Monoclinic SrSbAs2 from first principles

This crystal was modelled from BaP3 (C2/m) by replacing Ba by Sr, then replacing P by Sb, then replacing 66.7% of the Sb by As in an ordered pattern.

The geometry is from r2SCAN (our DFT code, 500 eV cutoff) under symmetry constraints. Single-point runs followed with the hybrid HSE06 (VASP). Values from PBEsol (our DFT code) follow a separate relaxation.

Computing times, on virtual CPUs of a shared AMD EPYC server
Method | k-points | One run
r2SCAN (our DFT code) | 6×6×8 | 2.8 min on 1 CPU
r2SCAN (VASP) | 6×6×8 | not given
PBEsol (our DFT code) | 6×6×8 | 2 min on 1 CPU
r2SCAN+D3(BJ) (our DFT code) | 6×6×8 | 70 s on 1 CPU
HSE06 (VASP) | 6×6×8 | not given
HISS (our DFT code) | 6×6×8 | 55 s on 12 CPUs
One run is the wall time to compute the 8-atom cell from scratch, at fixed geometry with those k-points, plus any analysis of its bands, orbitals and charges, which differs between methods. HSE06 (VASP) takes its exact exchange from every second k-point along each axis.

Spin-orbit coupling is left out of the properties listed below, though the crystal holds Sb.

The crystal is monoclinic (C2/m). Its primitive cell in JSON:
{"lattice_angstrom": [[6.2387, -4.0654, 0.0341], [6.2387, 4.0654, 0.0341], [-1.9121, 0.0, 4.5064]], "species": ["Sb", "Sb", "As", "As", "As", "As", "Sr", "Sr"], "fractional": [[0.384, 0.384, 0.9745], [0.616, 0.616, 0.0255], [0.859, 0.3332, 0.7022], [0.141, 0.6668, 0.2978], [0.6668, 0.141, 0.2978], [0.3332, 0.859, 0.7022], [0.171, 0.171, 0.287], [0.829, 0.829, 0.713]]}

Method | Band gap (eV) | Formation energy (eV/atom) | Volume per atom (Å³)
r2SCAN | 0.29 | −0.640 | 28.64
HSE06 | 0.57 | n/a | n/a
PBEsol | 0.00 | −0.505 | 27.24

VdW-DF2 in the program VASP disagrees on the volume per atom, giving 31.69 Å³. The hybrid HISS in our DFT code disagrees on the band gap, giving 0.83 eV.

At 0 K, r2SCAN finds it unstable, with imaginary vibration at the zone centre (down to 27i cm⁻¹). Its r2SCAN energy of mixing from SrSb3 and SrAs3 in the C2/m structure is +12 meV/atom.